Tetragonal Na2HgSI from first principles

Na2HgSI was modelled from Ag3SI (R32) by relaxing it anew from a structure of space group R3, then replacing Ag by Na, then relaxing it anew from a structure of space group R32, then replacing 33.3% of the Na by Hg in an ordered pattern.

The geometry is from PBE (VASP, 450 eV cutoff) under symmetry constraints. Values from the machine-learned potential PET-OMAD-S and r2SCAN (our DFT code) follow a separate relaxation.

Computing times, on virtual CPUs of a shared Intel Xeon (Granite Rapids) server
Method | k-points | One run
PBE (VASP) | 7×7×7 | not given
r2SCAN (our DFT code) | 7×7×7 | 20 s on 1 CPU
PET-OMAD-S | n/a | under 1 s on 1 CPU
One run is the wall time to compute the 5-atom cell from scratch, at fixed geometry with those k-points, plus any analysis of its bands, orbitals and charges, which differs between methods.

A machine-learned potential finds that this structure, once disturbed, distorts and gains at least 75 meV per atom. The density of states is a broadened average over interpolated bands, and can be 20% or more from the value at the Fermi level itself. The orbitals' densities at the program's own Fermi level add up to more than the PBE density of states. Two such values in three are over 10% too low, and some by half. The formation energy's elemental references include the I2 molecule and the S8 molecule.

{"space_group": "P4/mmm (No. 123)", "abc_angstrom": [5.488, 5.488, 5.206], "angles": [90, 90, 90], "sites": [["S", "1a", 0, 0, 0], ["Hg", "1b", 0, 0, 0.5], ["Na", "2f", 0, 0.5, 0], ["I", "1d", 0.5, 0.5, 0.5]]}

At 0 K, PBE in our DFT code finds it unstable, with imaginary vibration at the zone centre (down to 53i cm⁻¹).

Property | PBE | PET-OMAD-S | r2SCAN
Formation energy (eV/atom) | −0.833 | −0.824 | −0.978
Volume per atom (Å³) | 31.36 | 29.62 | 30.44
Bulk modulus (GPa) | 21 | 23 | 23
Density of states within 0.4 eV of E_F (states/eV per atom) | 0.07 | n/a | 0.06
Shear modulus (GPa) | 8 | 10 | 9

It has no band gap in PBE, and the states at the Fermi level are mainly S p and Hg s.